Monoclinic Zr4Si3Ge from first principles

Zr4Si3Ge was modelled from ZrSi (Pnma) by replacing 25% of the Si by Ge in an ordered pattern.

Method
We optimised the atoms and lattice with plane-wave r2SCAN, keeping the symmetry. For comparison we relaxed it with PBEsol and the machine-learned potential PET-MAD-S 1.6.

Computing times, on virtual CPUs of a shared Intel Xeon server
Method | k-points | One run
r2SCAN | 6×11×8 | 4.5 min on 2 CPUs
PBEsol | 6×11×8 | 7.1 min on 2 CPUs
PET-MAD-S 1.6 | n/a | under 1 s on 1 CPU
One run is the wall time to compute the 8-atom cell from scratch, at fixed geometry with those k-points, plus any analysis of its bands, orbitals and charges, which differs between methods.

The density of states is a broadened average over interpolated bands, and can be 20% or more from the value at the Fermi level itself.

Structure
The crystal is monoclinic (Pm). Its primitive cell in POSCAR format:
Zr4Si3Ge
1.0
7.0394 0 0.0036
0 3.8187 0
0.0027 0 5.3378
Ge Si Zr
1 3 4
Direct
0.0449 0.25 0.6442
0.9542 0.75 0.3535
0.4576 0.75 0.1358
0.542 0.25 0.864
0.1789 0.25 0.1294
0.8186 0.75 0.8747
0.3297 0.75 0.6239
0.674 0.25 0.3744

Stability
At 0 K, r2SCAN finds no imaginary vibration at the zone centre. Its r2SCAN energy of mixing from ZrSi and ZrGe in the Pnma structure is +4 meV/atom.

Properties
Formation energy (eV/atom): r2SCAN gives −0.957, PBEsol gives −0.994, PET-MAD-S 1.6 gives −0.961
Volume per atom (Å³): r2SCAN gives 17.94, PBEsol gives 17.54, PET-MAD-S 1.6 gives 17.98
Bulk modulus (GPa): PET-MAD-S 1.6 gives 124
Density of states within 0.4 eV of E_F (states/eV per atom): r2SCAN gives 0.29, PBEsol gives 0.31

It has no band gap in r2SCAN, and the states at the Fermi level are mainly Zr d.